Relaxed structures: RuCo2PtAl4

In RuCo2PtAl4, one Co atom in 8 was replaced by Ni or Zn. All runs used one cell of 32 atoms, in which the atoms and the lattice relaxed.

RuCo2PtAl4 (C2/m), relaxed in r2SCAN:
{"group": "C2/m", "cell": {"a": 5.795, "b": 11.53, "c": 2.996, "beta": 90.01}, "sites": [["Al", "8j", 0.24, 0.1319, 0], ["Co", "4h", 0, 0.255, 0.5], ["Pt", "2d", 0, 0.5, 0.5], ["Ru", "2c", 0, 0, 0.5]]}

RuCo2PtAl4 (C2/m), relaxed in PBEsol:
{"group": "C2/m", "cell": {"a": 5.781, "b": 11.505, "c": 2.997, "beta": 90.01}, "sites": [["Al", "8j", 0.2402, 0.1321, 0.0001], ["Co", "4h", 0, 0.2552, 0.5], ["Pt", "2d", 0, 0.5, 0.5], ["Ru", "2c", 0, 0, 0.5]]}

RuCo2PtAl4 (C2/m), relaxed in HSE06:
{"group": "C2/m", "cell": {"a": 5.797, "b": 11.51, "c": 2.972, "beta": 90.03}, "sites": [["Al", "8j", 0.2392, 0.1311, 0.0001], ["Co", "4h", 0, 0.255, 0.5], ["Pt", "2d", 0, 0.5, 0.5], ["Ru", "2c", 0, 0, 0.5]]}

Ni substituting for Co in RuCo2PtAl4 (C2/m), 1 in 8, relaxed in r2SCAN:
32
Lattice="2.8943 -5.7504 3.0155 2.8943 5.7504 3.0155 -5.787 0 6.0295" pbc="T T T"
Ru 0.009 -0.004 1.509
Al 1.506 -4.233 3.04
Al 1.394 -1.515 3.033
Al 1.396 1.516 3.026
Al 1.51 4.233 3.025
Co 0.001 -2.93 4.523
Pt -2.9 0.002 4.514
Ru 0.001 -0.001 4.523
Pt 2.901 0.002 4.532
Co 2.91 2.814 4.527
Co 0.001 2.933 4.523
Co 2.899 -2.815 4.564
Al 1.506 -4.234 6.037
Al -1.393 -1.515 6.012
Al 1.389 -1.517 6.038
Al -1.394 1.516 6.019
Al 1.389 1.517 6.024
Al -1.509 4.233 6.021
Al 1.507 4.233 6.023
Co -0.015 -2.936 7.534
Ni -2.893 -2.825 7.537
Pt -2.893 -0.014 7.537
Ru -0.008 -0.004 7.536
Pt 2.895 0 7.538
Co -2.893 2.821 7.537
Co -0.003 2.935 7.497
Al -1.394 1.515 9.026
Al 1.389 1.517 9.021
Al -1.503 4.236 9.028
Al -1.497 -4.235 9.064
Al -1.388 -1.514 9.063
Ru 0.001 0.018 10.553

Ni substituting for Co in RuCo2PtAl4 (C2/m), 1 in 8, relaxed in PBEsol:
32
Lattice="2.8899 -5.739 3.0133 2.8899 5.739 3.0133 -5.7801 0 6.0268" pbc="T T T"
Ru 0.008 -0.004 1.508
Al 1.5 -4.223 3.037
Al 1.389 -1.514 3.032
Al 1.394 1.516 3.023
Al 1.507 4.222 3.021
Co 0 -2.926 4.52
Pt -2.896 0.002 4.513
Ru 0 0.001 4.52
Pt 2.896 0.002 4.527
Co 2.906 2.807 4.522
Co 0 2.93 4.52
Co 2.894 -2.807 4.554
Al -1.5 -4.223 6.003
Al 1.502 -4.222 6.032
Al -1.389 -1.514 6.008
Al 1.386 -1.517 6.034
Al -1.394 1.516 6.018
Al 1.388 1.517 6.022
Al -1.507 4.222 6.019
Al 1.503 4.222 6.02
Co -0.017 -2.932 7.531
Ni -2.89 -2.818 7.533
Pt -2.89 -0.019 7.533
Ru -0.008 -0.004 7.532
Pt 2.89 -0.001 7.533
Co -2.89 2.813 7.533
Co -0.004 2.932 7.499
Al -1.396 1.514 9.02
Al -1.505 4.225 9.022
Al -1.494 -4.225 9.06
Al -1.385 -1.514 9.058
Ru 0 0.022 10.547

Ni substituting for Co in RuCo2PtAl4 (C2/m), 1 in 8, relaxed in HSE06:
32
Lattice="2.8883 -5.7316 3.0062 2.8883 5.7316 3.0062 -5.7725 0 6.0084" pbc="T T T"
Ru 0.012 -0.009 1.506
Al 1.519 -4.22 3.04
Al 1.399 -1.506 3.032
Al -1.374 1.505 3.013
Al 1.388 1.502 3.021
Al 1.515 4.225 3.019
Co 0.002 -2.92 4.508
Pt -2.893 0.006 4.486
Ru 0.002 -0.007 4.508
Pt 2.896 0.006 4.529
Co 2.909 2.803 4.516
Co 0.002 2.924 4.508
Co 2.896 -2.805 4.588
Al -1.396 -1.506 5.984
Al 1.381 -1.508 6.022
Al -1.385 1.502 5.994
Al 1.377 1.505 6.003
Al 1.51 4.224 6
Co -0.004 2.926 7.434
Co -0.018 -2.929 7.506
Ni -2.885 -2.814 7.512
Pt -2.885 -0.009 7.512
Ru -0.009 -0.009 7.51
Pt 2.89 0.005 7.514
Co -2.885 2.812 7.512
Al -1.503 -4.224 9.04
Al -1.389 -1.505 9.04
Al 1.376 -1.507 9.003
Al -1.378 1.508 8.99
Al 1.372 1.512 8.982
Al -1.492 4.227 8.99
Ru 0.004 0.016 10.518

Zn substituting for Co in RuCo2PtAl4 (C2/m), 1 in 8, spin-polarized, relaxed in r2SCAN (doubtful):
32
Lattice="2.9228 -5.7564 3.0312 2.9228 5.7564 3.0312 -5.8461 0 6.063" pbc="T T T"
Ru 0.012 -0.012 1.521
Al 1.41 1.518 3.041
Al 1.527 4.243 3.037
Al 1.482 -4.26 3.119
Al 1.373 -1.497 3.103
Co 0 -2.931 4.547
Pt -2.932 0.014 4.536
Ru 0 0.016 4.547
Co 2.945 2.817 4.541
Co 0 2.939 4.547
Co 2.933 -2.814 4.596
Pt 2.931 0.014 4.558
Al -1.374 -1.497 5.991
Al 1.522 -4.235 6.07
Al 1.402 -1.519 6.07
Al -4.392 1.489 6.15
Al -1.41 1.518 6.053
Al 1.401 1.522 6.055
Al -1.528 4.243 6.057
Al 1.52 4.237 6.056
Co -0.011 2.942 7.53
Zn -2.923 -2.858 7.579
Co -0.023 -2.939 7.584
Pt -2.923 -0.087 7.579
Ru -0.013 -0.012 7.573
Pt 2.923 -0.021 7.578
Co -2.923 2.829 7.579
Al -1.455 1.489 9.007
Al 1.44 1.496 9.007
Al -1.561 4.267 9.017
Al -1.363 -1.489 9.172
Ru 0 0.091 10.61

Zn substituting for Co in RuCo2PtAl4 (C2/m), 1 in 8, spin-polarized, relaxed in PBEsol:
32
Lattice="2.9141 -5.7467 3.02 2.9141 5.7467 3.02 -5.8277 0 6.0394" pbc="T T T"
Ru 0.012 -0.012 1.515
Al 1.407 1.521 3.03
Al 1.523 4.23 3.027
Al 1.476 -4.25 3.102
Al 1.367 -1.498 3.087
Co 0 -2.928 4.53
Pt -2.922 0.015 4.519
Ru 0 0.017 4.53
Pt 2.922 0.015 4.541
Co 2.935 2.812 4.524
Co 0 2.936 4.53
Co 2.924 -2.806 4.575
Al 1.518 -4.222 6.049
Al -1.367 -1.498 5.972
Al 1.399 -1.521 6.049
Al -1.406 1.521 6.03
Al 1.397 1.525 6.031
Al -1.522 4.23 6.033
Al 1.515 4.225 6.03
Al -4.374 1.49 6.123
Zn -2.914 -2.856 7.549
Pt -2.914 -0.088 7.549
Ru -0.011 -0.012 7.545
Pt 2.914 -0.02 7.55
Co -2.914 2.821 7.549
Co -0.009 2.941 7.504
Co -0.021 -2.935 7.556
Al -1.453 1.49 8.976
Al 1.439 1.497 8.977
Al -1.558 4.255 8.984
Al -1.355 -1.491 9.135
Ru 0 0.091 10.569

Zn substituting for Co in RuCo2PtAl4 (C2/m), 1 in 8, spin-polarized, relaxed in HSE06 (doubtful):
32
Lattice="2.9257 -5.8763 3.0165 2.9257 5.8763 3.0165 -5.8551 0 6.0366" pbc="T T T"
Ru 0.008 -0.009 1.512
Al 1.391 1.557 3.027
Al 1.524 4.33 3.023
Al 1.463 -4.391 3.11
Al 1.341 -1.492 3.094
Co -0.001 -2.989 4.526
Co 2.934 -2.879 4.498
Pt -2.934 0.015 4.527
Ru -0.001 0.043 4.526
Pt 2.931 0.015 4.526
Co 2.978 2.879 4.519
Co -0.001 3.004 4.526
Al 1.528 -4.318 6.036
Al -1.343 -1.492 5.958
Al 1.4 -1.55 6.035
Al -1.394 1.557 6.025
Al 1.395 1.558 6.033
Al -1.527 4.33 6.029
Al 1.523 4.327 6.034
Al -4.391 1.479 6.125
Co -0.055 -2.997 7.55
Zn -2.929 -2.92 7.544
Pt -2.929 -0.091 7.544
Ru -0.011 -0.009 7.54
Pt 2.924 -0.046 7.543
Co -2.929 2.888 7.544
Co -0.012 2.998 7.571
Al -1.467 1.479 8.964
Al 1.46 1.485 8.959
Al -1.593 4.39 8.976
Al -1.339 -1.486 9.129
Ru -0.003 0.087 10.561
